Orthorhombic CaTi2InGa3 from first principles

This crystal was built from CaTi2Ga4 (I4/mmm) by replacing 25% of the Ga by In in an ordered pattern.

Our DFT code relaxed the cell in r2SCAN, with our DFT code's soft PAW datasets, plane waves to 500 eV, Gaussian smearing of 0.1 eV. A copy was also relaxed with PBEsol (our DFT code), the machine-learned potential PET-OMat-S and SCAN+rVV10 (VASP).

Computing times, on virtual CPUs of a shared AMD EPYC server
Method | k-points | One run
r2SCAN (our DFT code) | 8×8×8 | 90 s on 1 CPU
PBEsol (our DFT code) | 8×8×8 | 68 s on 1 CPU
SCAN+rVV10 (VASP) | 8×8×8 | not given
PET-OMat-S | n/a | under 1 s on 1 CPU
One run is the wall time to compute the 7-atom cell from scratch, at fixed geometry with those k-points, plus any analysis of its bands, orbitals and charges, which differs between methods.

SCAN+rVV10 is the meta-GGA SCAN with nonlocal correlation for dispersion forces. The density of states is a broadened average over interpolated bands, and can be 20% or more from the value at the Fermi level itself.

The crystal is orthorhombic (Fmm2). Its primitive cell in POSCAR format:
CaTi2InGa3
1.0
-3.5462 3.5462 2.6945
3.5462 -3.5462 2.6945
3.4502 3.4502 -2.6945
Ca Ti In Ga
1 2 1 3
Direct
0.9966 0.9966 0.9932
0.749 0.249 0.498
0.249 0.749 0.498
0.3074 0.3074 0.6149
0.6924 0.6924 0.3849
0.2938 0.7117 0.0055
0.7117 0.2938 0.0055

Property | r2SCAN | PBEsol | PET-OMat-S | SCAN+rVV10
Formation energy (eV/atom) | −0.431 | −0.417 | −0.376 | −0.485
Volume per atom (Å³) | 18.84 | 18.34 | 19.19 | 18.54
Bulk modulus (GPa) | 85 | 86 | 70 | n/a
Density of states within 0.4 eV of E_F (states/eV per atom) | 0.73 | 0.76 | n/a | 0.73
Shear modulus (GPa) | 49 | 50 | 41 | n/a
Debye temperature from elasticity (K) | 363 | 363 | 332 | n/a

It has no band gap in r2SCAN, and the states at the Fermi level are mainly Ti d.

At 0 K, PBEsol finds no imaginary vibration at the zone centre. Its r2SCAN energy of mixing from CaTi2Ga4 and CaTi2In4 in the I4/mmm structure is +21 meV/atom.